Sr2RuMnO6 (I4/m)

The starting structure is Materials Project mp-1218769.

VASP relaxed the atoms and the lattice in PBE+U, with PBE PAW potentials (O, Mn_pv, Sr_sv, Ru_pv), a 520 eV cutoff, Gaussian smearing of 0.05 eV, U = 3.9 eV on Mn d and 6×6×6 k-points along the computed cell's own vectors. r2SCAN was run once at that geometry, with no U, from the same starting spins. The spins are collinear and spin–orbit coupling is left out, so no moment has an orbital part. An atom's moment is the part within a sphere round it, so the atoms' moments needn't add up to the cell's. In a test, such moments on V to Ni lay typically 0.2 to 0.4 μB from measured ordered moments. In a test, a search of spin orders like the one below ended with antiparallel spins for three in four known antiferromagnets, and with parallel ones for seven in eight ferromagnets.

Computing times, on virtual CPUs of a shared server
Method | k-points | Work | Runs | Total CPU time
PBE+U (VASP) | 6×6×6 | 1 cell of 10 atoms, relaxed | 8 | 69 min
r2SCAN (VASP) | 6×6×6 | 1 cell of 10 atoms, fixed geometry | 1 | 12 min
A total includes any relaxation, mostly from another method's geometry, and further runs for band edges, spin states, other properties or references, whose cells and meshes can differ.

In a metal, r2SCAN tends to overstate moments. The PBE+U formation energy is against the pure elements, each relaxed by the same method but with no U on Mn. It includes the fitted corrections of Wang et al. (2021) that the Materials Project uses: −0.687 eV for each O and −1.668 eV for each Mn. In a test on known compounds, such values lay typically 0.05 eV per atom from measured enthalpies, and over 0.18 in one case of ten. It doesn't show whether the crystal is stable against other compounds.

Property | Method and value
Net spin moment of the 10-atom cell | PBE+U gives 1.30 μB, r2SCAN gives 1.00 μB
Formation energy | PBE+U gives −2.402 eV/atom
Volume | PBE+U gives 12.44 Å³ per atom

In PBE+U the state given has antiparallel spins that don't cancel, and no gap or one of under 0.1 eV. Its spins started with sizes of 5 μB on Mn and 2 μB on Ru. The crystal was first relaxed from a start with parallel spins, and two other patterns of signs were then tried at that geometry. The lower lay 74 meV per atom of Mn or Ru below the first state, so it was relaxed in its turn and is the one given. The first had parallel spins, with a net moment of 6.93 μB for this cell. An order that wasn't tried may lie lower. The relaxation kept the symmetry of the atoms and their starting spins. Any distortions of under 0.02 Å were then averaged out.

The crystal is tetragonal (I4/m). Its 10-atom cell in fractional coordinates:
a, b, c = 5.691, 5.691, 5.691 Å; α, β, γ = 122.79°, 122.79°, 85.23°
O 0.7995 0.7021 0.5016
O 0.2005 0.2979 0.4984
O 0.2979 0.7995 0.0973
O 0.7021 0.2005 0.9027
O 0.7344 0.7344 0
O 0.2656 0.2656 0
Mn 0 0 0
Sr 0.75 0.25 0.5
Sr 0.25 0.75 0.5
Ru 0.5 0.5 0

Spin moments in μB, in the same order of atoms:
PBE+U: −0.12 −0.12 −0.12 −0.12 −0.10 −0.10 3.84 −0.01 −0.01 −1.68
r2SCAN: −0.11 −0.11 −0.11 −0.11 −0.12 −0.12 3.60 0.00 0.00 −1.84